Relaxed structures: In4GaP4As

In In4GaP4As, every P atom was replaced by N or Sb. Each began in the structure of In4GaP4As, and the atoms and the lattice relaxed within its symmetry.

In4GaP4As (I-4m2), relaxed in mBEEF (VASP):
{"group": "I-4m2", "cell": {"a": 4.131, "c": 29.483}, "sites": [["As", "2c", 0, 0.5, 0.25], ["Ga", "2b", 0, 0, 0.5], ["In", "4e", 0, 0, 0.0947], ["In", "4e", 0, 0, 0.3041], ["P", "4f", 0, 0.5, 0.0436], ["P", "4f", 0, 0.5, 0.6453]]}

In4GaP4As (I-4m2), relaxed in WC (SIESTA):
{"group": "I-4m2", "cell": {"a": 4.148, "c": 29.411}, "sites": [["As", "2c", 0, 0.5, 0.25], ["Ga", "2b", 0, 0, 0.5], ["In", "4e", 0, 0, 0.0942], ["In", "4e", 0, 0, 0.3042], ["P", "4f", 0, 0.5, 0.0432], ["P", "4f", 0, 0.5, 0.645]]}

In4GaSb4As (I-4m2), relaxed in PBEsol (VASP):
{"group": "I-4m2", "cell": {"a": 4.509, "c": 31.588}, "sites": [["As", "2c", 0, 0.5, 0.25], ["Ga", "2b", 0, 0, 0.5], ["In", "4e", 0, 0, 0.099], ["In", "4e", 0, 0, 0.2958], ["Sb", "4f", 0, 0.5, 0.0461], ["Sb", "4f", 0, 0.5, 0.6515]]}

In4GaSb4As (I-4m2), relaxed in mBEEF (VASP):
{"group": "I-4m2", "cell": {"a": 4.526, "c": 31.642}, "sites": [["As", "2c", 0, 0.5, 0.25], ["Ga", "2b", 0, 0, 0.5], ["In", "4e", 0, 0, 0.0991], ["In", "4e", 0, 0, 0.2962], ["Sb", "4f", 0, 0.5, 0.0463], ["Sb", "4f", 0, 0.5, 0.6514]]}

In4GaSb4As (I-4m2), relaxed in WC (SIESTA):
{"group": "I-4m2", "cell": {"a": 4.534, "c": 31.777}, "sites": [["As", "2c", 0, 0.5, 0.25], ["Ga", "2b", 0, 0, 0.5], ["In", "4e", 0, 0, 0.0991], ["In", "4e", 0, 0, 0.2959], ["Sb", "4f", 0, 0.5, 0.0462], ["Sb", "4f", 0, 0.5, 0.6515]]}
